Relaxed structures: ZrWN

In ZrWN, every W atom was replaced by Nb or Mo. Each began in the structure of ZrWN, and the atoms and the lattice relaxed within its symmetry.

ZrNbN (P3m1), relaxed in r2SCAN (our DFT code):
{"group": "P3m1", "cell": {"a": 3.187, "c": 5.072}, "sites": [["N", "1a", 0, 0, 0.9944], ["Nb", "1c", "2/3", "1/3", 0.754], ["Zr", "1b", "1/3", "2/3", 0.2516]]}

ZrNbN (P3m1), relaxed in LDA (SIESTA):
{"group": "P3m1", "cell": {"a": 3.151, "c": 5.007}, "sites": [["N", "1a", 0, 0, 0.9933], ["Nb", "1c", "2/3", "1/3", 0.7553], ["Zr", "1b", "1/3", "2/3", 0.2515]]}

ZrMoN (P3m1), relaxed in r2SCAN (our DFT code):
{"group": "P3m1", "cell": {"a": 3.173, "c": 4.842}, "sites": [["Mo", "1c", "2/3", "1/3", 0.7612], ["N", "1a", 0, 0, 0.9883], ["Zr", "1b", "1/3", "2/3", 0.2505]]}

ZrMoN (P3m1), relaxed in LDA (SIESTA):
{"group": "P3m1", "cell": {"a": 3.137, "c": 4.786}, "sites": [["Mo", "1c", "2/3", "1/3", 0.7621], ["N", "1a", 0, 0, 0.9863], ["Zr", "1b", "1/3", "2/3", 0.2516]]}

ZrNbN (P3m1), held on the lattice of ZrWN, relaxed in PBEsol (our DFT code):
{"group": "P3m1", "cell": {"a": 3.132, "c": 4.841}, "sites": [["N", "1a", 0, 0, 0.9935], ["Nb", "1c", "2/3", "1/3", 0.7533], ["Zr", "1b", "1/3", "2/3", 0.2532]]}

ZrNbN (P3m1), held on the lattice of ZrWN, relaxed in r2SCAN (our DFT code):
{"group": "P3m1", "cell": {"a": 3.147, "c": 4.877}, "sites": [["N", "1a", 0, 0, 0.9943], ["Nb", "1c", "2/3", "1/3", 0.7513], ["Zr", "1b", "1/3", "2/3", 0.2544]]}

ZrNbN (P3m1), held on the lattice of ZrWN, relaxed in LDA (SIESTA):
{"group": "P3m1", "cell": {"a": 3.116, "c": 4.822}, "sites": [["N", "1a", 0, 0, 0.9936], ["Nb", "1c", "2/3", "1/3", 0.7522], ["Zr", "1b", "1/3", "2/3", 0.2542]]}
